Relaxed structures: MgZrZn2

Films of MgZrZn2 with (110) faces were cut to different thicknesses. Each has the bulk's composition, and bare surfaces. The in-plane lattice was held at the bulk's, and all atoms relaxed.

MgZrZn2 (Fm-3m), relaxed in r2SCAN:
{"group": "Fm-3m", "cell": {"a": 6.536}, "sites": [["Mg", "4a", 0, 0, 0], ["Zn", "8c", 0.25, 0.25, 0.25], ["Zr", "4b", 0, 0, 0.5]]}

MgZrZn2 (Fm-3m), relaxed in PBEsol:
{"group": "Fm-3m", "cell": {"a": 6.493}, "sites": [["Mg", "4a", 0, 0, 0], ["Zn", "8c", 0.25, 0.25, 0.25], ["Zr", "4b", 0, 0, 0.5]]}

MgZrZn2 (Fm-3m), relaxed in r2SCAN+D3(BJ):
{"group": "Fm-3m", "cell": {"a": 6.489}, "sites": [["Mg", "4a", 0, 0, 0], ["Zn", "8c", 0.25, 0.25, 0.25], ["Zr", "4b", 0, 0, 0.5]]}

The (110) surface of MgZrZn2 (Fm-3m), 6.9 Å film, relaxed in r2SCAN:
12
Lattice="4.6217 0 0 0 6.5361 0 0 0 17.5909" pbc="T T F"
Mg 2.311 3.268 6.298
Zn 0 1.575 6.396
Zn 0 4.961 6.396
Zr 2.311 0 6.709
Mg 0 0 8.795
Zn 2.311 1.778 8.795
Zr 0 3.268 8.795
Zn 2.311 4.758 8.795
Zr 2.311 0 10.881
Zn 0 1.575 11.195
Zn 0 4.961 11.195
Mg 2.311 3.268 11.293

The (110) surface of MgZrZn2 (Fm-3m), 6.9 Å film, relaxed in PBEsol:
12
Lattice="4.591 0 0 0 6.4926 0 0 0 17.5909" pbc="T T F"
Mg 2.295 3.246 6.309
Zn 0 1.558 6.42
Zn 0 4.934 6.42
Zr 2.295 0 6.726
Mg 0 0 8.795
Zn 2.295 1.764 8.795
Zr 0 3.246 8.795
Zn 2.295 4.728 8.795
Zr 2.295 0 10.865
Zn 0 1.558 11.171
Zn 0 4.934 11.171
Mg 2.295 3.246 11.281

The (110) surface of MgZrZn2 (Fm-3m), 6.9 Å film, relaxed in r2SCAN+D3(BJ):
12
Lattice="4.5886 0 0 0 6.4892 0 0 0 17.5909" pbc="T T F"
Mg 2.294 3.245 6.297
Zn 0 1.573 6.396
Zn 0 4.916 6.396
Zr 2.294 0 6.707
Mg 0 0 8.795
Zn 2.294 1.762 8.795
Zr 0 3.245 8.795
Zn 2.294 4.727 8.795
Zr 2.294 0 10.884
Zn 0 1.573 11.194
Zn 0 4.916 11.194
Mg 2.294 3.245 11.293

The (110) surface of MgZrZn2 (Fm-3m), 11.5 Å film, relaxed in r2SCAN:
20
Lattice="4.6217 0 0 0 6.5361 0 0 0 22.1817" pbc="T T F"
Zn 0 1.51 6.273
Mg 2.311 3.268 6.255
Zn 0 5.026 6.273
Zr 2.311 0 6.76
Zr 0 3.268 8.537
Mg 0 0 8.88
Zn 2.311 1.731 8.859
Zn 2.311 4.805 8.859
Zr 2.311 0 11.091
Zn 0 1.795 11.091
Mg 2.311 3.268 11.091
Zn 0 4.741 11.091
Mg 0 0 13.301
Zn 2.311 1.731 13.323
Zn 2.311 4.805 13.323
Zr 0 3.268 13.644
Zr 2.311 0 15.421
Zn 0 1.51 15.909
Mg 2.311 3.268 15.926
Zn 0 5.026 15.909

The (110) surface of MgZrZn2 (Fm-3m), 11.5 Å film, relaxed in PBEsol:
20
Lattice="4.591 0 0 0 6.4926 0 0 0 22.1817" pbc="T T F"
Zn 0 1.5 6.32
Mg 2.295 3.246 6.289
Zn 0 4.992 6.32
Zr 2.295 0 6.78
Zr 0 3.246 8.571
Mg 0 0 8.888
Zn 2.295 1.713 8.87
Zn 2.295 4.78 8.87
Zr 2.295 0 11.091
Zn 0 1.771 11.091
Mg 2.295 3.246 11.091
Zn 0 4.721 11.091
Mg 0 0 13.294
Zn 2.295 1.713 13.311
Zn 2.295 4.78 13.311
Zr 0 3.246 13.611
Zr 2.295 0 15.402
Zn 0 1.5 15.862
Mg 2.295 3.246 15.892
Zn 0 4.992 15.862

The (110) surface of MgZrZn2 (Fm-3m), 11.5 Å film, relaxed in r2SCAN+D3(BJ):
20
Lattice="4.5886 0 0 0 6.4892 0 0 0 22.1817" pbc="T T F"
Zn 0 1.506 6.282
Mg 2.294 3.245 6.269
Zn 0 4.983 6.282
Zr 2.294 0 6.776
Zr 0 3.245 8.548
Mg 0 0 8.89
Zn 2.294 1.717 8.874
Zn 2.294 4.772 8.874
Zr 2.294 0 11.091
Zn 0 1.784 11.091
Mg 2.294 3.245 11.091
Zn 0 4.705 11.091
Mg 0 0 13.292
Zn 2.294 1.717 13.308
Zn 2.294 4.772 13.308
Zr 0 3.245 13.634
Zr 2.294 0 15.406
Zn 0 1.506 15.899
Mg 2.294 3.245 15.913
Zn 0 4.983 15.899

The (110) surface of MgZrZn2 (Fm-3m), 16.1 Å film, relaxed in r2SCAN:
28
Lattice="4.6217 0 0 0 6.5361 0 0 0 26.7726" pbc="T T F"
Zn 0 1.51 6.232
Mg 2.311 3.268 6.233
Zn 0 5.026 6.232
Zr 2.311 0 6.73
Zr 0 3.268 8.498
Mg 0 0 8.816
Zn 2.311 1.706 8.852
Zn 2.311 4.83 8.852
Zn 0 1.724 10.999
Zn 0 4.812 10.999
Zr 2.311 0 11.116
Mg 2.311 3.268 11.084
Mg 0 0 13.386
Zn 2.311 1.664 13.386
Zr 0 3.268 13.386
Zn 2.311 4.872 13.386
Zr 2.311 0 15.657
Mg 2.311 3.268 15.688
Zn 0 1.724 15.774
Zn 0 4.812 15.774
Zn 2.311 1.706 17.92
Zn 2.311 4.83 17.92
Mg 0 0 17.957
Zr 0 3.268 18.274
Zr 2.311 0 20.043
Zn 0 1.51 20.541
Mg 2.311 3.268 20.54
Zn 0 5.026 20.541

The (110) surface of MgZrZn2 (Fm-3m), 16.1 Å film, relaxed in PBEsol:
28
Lattice="4.591 0 0 0 6.4926 0 0 0 26.7726" pbc="T T F"
Zn 0 1.5 6.297
Mg 2.295 3.246 6.285
Zn 0 4.993 6.297
Zr 2.295 0 6.771
Zr 0 3.246 8.553
Mg 0 0 8.84
Zn 2.295 1.697 8.878
Zn 2.295 4.795 8.878
Zn 0 1.703 11.021
Zn 0 4.789 11.021
Zr 2.295 0 11.123
Mg 2.295 3.246 11.107
Mg 0 0 13.386
Zn 2.295 1.644 13.386
Zr 0 3.246 13.386
Zn 2.295 4.849 13.386
Zr 2.295 0 15.65
Mg 2.295 3.246 15.665
Zn 0 1.703 15.752
Zn 0 4.789 15.752
Mg 0 0 17.933
Zn 2.295 1.697 17.894
Zn 2.295 4.795 17.894
Zr 0 3.246 18.22
Zr 2.295 0 20.001
Zn 0 1.5 20.475
Mg 2.295 3.246 20.487
Zn 0 4.993 20.475

The (110) surface of MgZrZn2 (Fm-3m), 16.1 Å film, relaxed in r2SCAN+D3(BJ):
28
Lattice="4.5886 0 0 0 6.4892 0 0 0 26.7726" pbc="T T F"
Zn 0 1.506 6.256
Mg 2.294 3.245 6.262
Zn 0 4.984 6.256
Zr 2.294 0 6.761
Zr 0 3.245 8.523
Mg 0 0 8.84
Zn 2.294 1.694 8.884
Zn 2.294 4.795 8.884
Zn 0 1.713 11.01
Zn 0 4.776 11.01
Zr 2.294 0 11.132
Mg 2.294 3.245 11.101
Mg 0 0 13.386
Zn 2.294 1.653 13.386
Zr 0 3.245 13.386
Zn 2.294 4.837 13.386
Zr 2.294 0 15.64
Mg 2.294 3.245 15.672
Zn 0 1.713 15.762
Zn 0 4.776 15.762
Mg 0 0 17.933
Zn 2.294 1.694 17.889
Zn 2.294 4.795 17.889
Zr 0 3.245 18.249
Zr 2.294 0 20.012
Zn 0 1.506 20.517
Mg 2.294 3.245 20.511
Zn 0 4.984 20.517

The (110) surface of MgZrZn2 (Fm-3m), 20.7 Å film, relaxed in r2SCAN:
36
Lattice="4.6217 0 0 0 6.5361 0 0 0 31.3634" pbc="T T F"
Zn 0 1.521 6.236
Mg 2.311 3.268 6.23
Zn 0 5.015 6.236
Zr 2.311 0 6.711
Zr 0 3.268 8.539
Mg 0 0 8.803
Zn 2.311 1.712 8.826
Zn 2.311 4.824 8.826
Zn 0 1.717 11.003
Zn 0 4.819 11.003
Zr 2.311 0 11.072
Mg 2.311 3.268 11.082
Mg 0 0 13.329
Zn 2.311 1.638 13.374
Zr 0 3.268 13.391
Zn 2.311 4.898 13.374
Zr 2.311 0 15.682
Zn 0 1.623 15.682
Mg 2.311 3.268 15.682
Zn 0 4.913 15.682
Mg 0 0 18.034
Zn 2.311 1.638 17.989
Zr 0 3.268 17.972
Zn 2.311 4.898 17.989
Zr 2.311 0 20.291
Mg 2.311 3.268 20.282
Zn 0 1.717 20.361
Zn 0 4.819 20.361
Zn 2.311 1.712 22.538
Zn 2.311 4.824 22.538
Mg 0 0 22.561
Zr 0 3.268 22.825
Zr 2.311 0 24.652
Zn 0 1.521 25.128
Mg 2.311 3.268 25.133
Zn 0 5.015 25.128

The (110) surface of MgZrZn2 (Fm-3m), 20.7 Å film, relaxed in PBEsol:
36
Lattice="4.591 0 0 0 6.4926 0 0 0 31.3634" pbc="T T F"
Zn 0 1.509 6.314
Mg 2.295 3.246 6.296
Zn 0 4.984 6.314
Zr 2.295 0 6.767
Zr 0 3.246 8.601
Mg 0 0 8.842
Zn 2.295 1.701 8.87
Zn 2.295 4.792 8.87
Zn 0 1.698 11.036
Zn 0 4.795 11.036
Zr 2.295 0 11.101
Mg 2.295 3.246 11.116
Mg 0 0 13.345
Zn 2.295 1.624 13.391
Zr 0 3.246 13.404
Zn 2.295 4.868 13.391
Zr 2.295 0 15.682
Zn 0 1.614 15.682
Mg 2.295 3.246 15.682
Zn 0 4.879 15.682
Mg 0 0 18.018
Zn 2.295 1.624 17.972
Zr 0 3.246 17.96
Zn 2.295 4.868 17.972
Mg 2.295 3.246 20.247
Zr 2.295 0 20.263
Zn 0 1.698 20.327
Zn 0 4.795 20.327
Mg 0 0 22.522
Zn 2.295 1.701 22.494
Zn 2.295 4.792 22.494
Zr 0 3.246 22.762
Zr 2.295 0 24.597
Zn 0 1.509 25.05
Zn 0 4.984 25.05
Mg 2.295 3.246 25.067

The (110) surface of MgZrZn2 (Fm-3m), 20.7 Å film, relaxed in r2SCAN+D3(BJ):
36
Lattice="4.5886 0 0 0 6.4892 0 0 0 31.3634" pbc="T T F"
Zn 0 1.517 6.276
Mg 2.294 3.245 6.275
Zn 0 4.972 6.276
Zr 2.294 0 6.758
Zr 0 3.245 8.577
Mg 0 0 8.842
Zn 2.294 1.7 8.873
Zn 2.294 4.789 8.873
Zn 0 1.706 11.03
Zn 0 4.783 11.03
Zr 2.294 0 11.104
Mg 2.294 3.245 11.115
Mg 0 0 13.343
Zn 2.294 1.626 13.392
Zr 0 3.245 13.406
Zn 2.294 4.863 13.392
Zr 2.294 0 15.682
Zn 0 1.611 15.682
Mg 2.294 3.245 15.682
Zn 0 4.878 15.682
Mg 0 0 18.02
Zn 2.294 1.626 17.972
Zr 0 3.245 17.958
Zn 2.294 4.863 17.972
Mg 2.294 3.245 20.249
Zr 2.294 0 20.26
Zn 0 1.706 20.334
Zn 0 4.783 20.334
Mg 0 0 22.521
Zn 2.294 1.7 22.491
Zn 2.294 4.789 22.491
Zr 0 3.245 22.786
Zr 2.294 0 24.605
Zn 0 1.517 25.087
Mg 2.294 3.245 25.088
Zn 0 4.972 25.087
